Relaxed structures: Al8Se5S3

In Al8Se5S3, one Al atom in 16 (site 7 of 8) was replaced by Ge, Cd or Sn. All runs used one cell of 32 atoms, in which the atoms and the lattice relaxed.

Ge substituting for Al (site 7 of 8) in Al8Se5S3 (Pm), 1 in 16, relaxed in PBE+D3(BJ):
32
Lattice="-6.32 3.6541 0.0126 6.32 3.6541 -0.0126 0.129 -3.6541 -16.0889" pbc="T T T"
Se -2.033 -1.825 -14.55
Se -2.033 1.825 -14.55
S -5.19 0 -14.377
S 1.127 0 -14.394
Al 2.152 -1.825 -13.365
Al 2.152 1.825 -13.365
Al -0.946 0 -13.343
Al -0.947 3.654 -13.35
Al -1.004 0 -10.78
Al -4.112 1.825 -10.79
Al 2.208 1.829 -10.803
Al -1.004 3.654 -10.786
S -2.032 1.829 -9.755
S 4.288 1.825 -9.767
Se 1.139 0 -9.587
Se 1.133 3.654 -9.59
Se -1.007 0 -6.555
Se -4.162 1.833 -6.464
Se 2.158 1.821 -6.477
Se -1.009 3.654 -6.47
Al 1.059 0 -5.269
Al -2.033 1.785 -5.265
Al 4.287 1.869 -5.278
Ge 1.114 3.654 -5.182
Al 1.096 0 -2.734
Al -2.062 1.784 -2.735
Al 4.258 1.87 -2.748
Al 1.141 3.654 -2.633
S 2.166 1.82 -1.721
S 2.166 5.488 -1.721
Se -1.012 3.654 -1.549
Se 5.328 3.654 -1.481

Cd substituting for Al (site 7 of 8) in Al8Se5S3 (Pm), 1 in 16, relaxed in PBE+D3(BJ):
32
Lattice="-6.3942 3.6926 -0.0241 6.3942 3.6926 0.0241 0.0365 -3.6926 -15.8886" pbc="T T T"
Se -2.115 -1.85 -14.383
Se -2.115 1.85 -14.383
S -5.318 0 -14.237
S 1.077 0 -14.208
Al 2.109 -1.849 -13.204
Al -1.027 0 -13.202
Al 2.109 1.849 -13.204
Al -1.021 3.693 -13.196
Al -4.235 1.845 -10.66
Al -1.093 0 -10.636
Al 2.159 1.848 -10.636
Al -1.091 3.693 -10.629
S -2.138 1.845 -9.651
S 4.256 1.848 -9.627
Se 1.063 0 -9.463
Se 1.067 3.693 -9.459
Se 2.173 1.829 -6.482
Se -4.221 1.864 -6.506
Se -1.057 3.693 -6.494
Se -1.025 0 -6.29
Al 1.202 0 -5.292
Al 4.241 1.764 -5.295
Al -2.153 1.928 -5.319
Cd 1.088 3.693 -4.975
Al 4.231 1.805 -2.716
Al -2.163 1.887 -2.74
Al -5.212 3.693 -2.73
Al 1.149 3.693 -2.419
S 2.186 1.804 -1.563
Se 5.354 3.693 -1.609
S 2.186 5.581 -1.563
Se -1.083 3.693 -1.448

Sn substituting for Al (site 7 of 8) in Al8Se5S3 (Pm), 1 in 16, relaxed in PBE+D3(BJ):
32
Lattice="-6.3389 3.6618 -0.0053 6.3389 3.6618 0.0053 0.0836 -3.6618 -16.1424" pbc="T T T"
Se -2.068 -1.832 -14.601
Se -2.068 1.832 -14.601
S -5.24 0 -14.444
S 1.099 0 -14.443
Al 2.124 -1.831 -13.414
Al -0.983 0 -13.399
Al 2.124 1.831 -13.414
Al -0.982 3.662 -13.399
Al -4.16 1.83 -10.857
Al 2.178 1.831 -10.852
Al -1.044 0 -10.836
Al -1.042 3.662 -10.837
S -2.078 1.832 -9.82
S 4.261 1.83 -9.814
Se 1.1 0 -9.642
Se 1.1 3.662 -9.644
Se 2.176 1.798 -6.568
Se -4.162 1.864 -6.573
Se -1.069 3.662 -6.575
Se -1.013 0 -6.528
Al 1.098 0 -5.309
Al -2.072 1.824 -5.315
Al 4.267 1.837 -5.31
Sn 1.088 3.662 -5.069
Al -2.089 1.811 -2.768
Al 4.25 1.851 -2.763
Al -5.227 3.662 -2.763
Al 1.142 3.662 -2.389
S 2.185 1.782 -1.651
S 2.185 5.541 -1.651
Se -1.074 3.662 -1.496
Se 5.33 3.662 -1.534
